Relaxed structures: In3AlAs3Sb

In In3AlAs3Sb, every As atom was replaced by N or P. Each began in the structure of In3AlAs3Sb, and the atoms and the lattice relaxed within its symmetry.

In3AlAs3Sb (Pmm2), relaxed in r2SCAN0 (VASP):
{"group": "Pmm2", "cell": {"a": 4.296, "b": 8.544, "c": 6.092}, "sites": [["Al", "1b", 0, 0.5, 0.2224], ["As", "1c", 0.5, 0, 0.508], ["As", "2g", 0, 0.2544, 0.009], ["In", "1a", 0, 0, 0.26], ["In", "2h", 0.5, 0.2466, 0.7591], ["Sb", "1d", 0.5, 0.5, 0.4735]]}

In3AlN3Sb (Pmm2), relaxed in LDA (CP2K):
{"group": "Pmm2", "cell": {"a": 3.635, "b": 7.212, "c": 5.338}, "sites": [["Al", "1b", 0, 0.5, 0.1297], ["In", "1a", 0, 0, 0.2829], ["In", "2h", 0.5, 0.2188, 0.7884], ["N", "1c", 0.5, 0, 0.5129], ["N", "2g", 0, 0.2471, 0.0167], ["Sb", "1d", 0.5, 0.5, 0.4644]]}

In3AlP3Sb (Pmm2), relaxed in r2SCAN0 (VASP):
{"group": "Pmm2", "cell": {"a": 4.197, "b": 8.326, "c": 5.95}, "sites": [["Al", "1b", 0, 0.5, 0.2103], ["In", "1a", 0, 0, 0.2642], ["In", "2h", 0.5, 0.2417, 0.7633], ["P", "1c", 0.5, 0, 0.5081], ["P", "2g", 0, 0.2518, 0.0092], ["Sb", "1d", 0.5, 0.5, 0.4724]]}

In3AlP3Sb (Pmm2), held on the lattice of In3AlAs3Sb, relaxed in r2SCAN (our DFT code):
{"group": "Pmm2", "cell": {"a": 4.336, "b": 8.623, "c": 6.118}, "sites": [["Al", "1b", 0, 0.5, 0.2109], ["In", "1a", 0, 0, 0.2643], ["In", "2h", 0.5, 0.242, 0.7626], ["P", "1c", 0.5, 0, 0.5096], ["P", "2g", 0, 0.2531, 0.0094], ["Sb", "1d", 0.5, 0.5, 0.4713]]}

In3AlP3Sb (Pmm2), held on the lattice of In3AlAs3Sb, relaxed in HSE06 (our DFT code):
{"group": "Pmm2", "cell": {"a": 4.334, "b": 8.62, "c": 6.116}, "sites": [["Al", "1b", 0, 0.5, 0.2111], ["In", "1a", 0, 0, 0.2643], ["In", "2h", 0.5, 0.242, 0.7625], ["P", "1c", 0.5, 0, 0.5096], ["P", "2g", 0, 0.2528, 0.0091], ["Sb", "1d", 0.5, 0.5, 0.4716]]}

In3AlP3Sb (Pmm2), held on the lattice of In3AlAs3Sb, relaxed in LDA (CP2K):
{"group": "Pmm2", "cell": {"a": 4.292, "b": 8.541, "c": 6.047}, "sites": [["Al", "1b", 0, 0.5, 0.2118], ["In", "1a", 0, 0, 0.2635], ["In", "2h", 0.5, 0.2415, 0.7624], ["P", "1c", 0.5, 0, 0.509], ["P", "2g", 0, 0.2528, 0.0093], ["Sb", "1d", 0.5, 0.5, 0.4723]]}
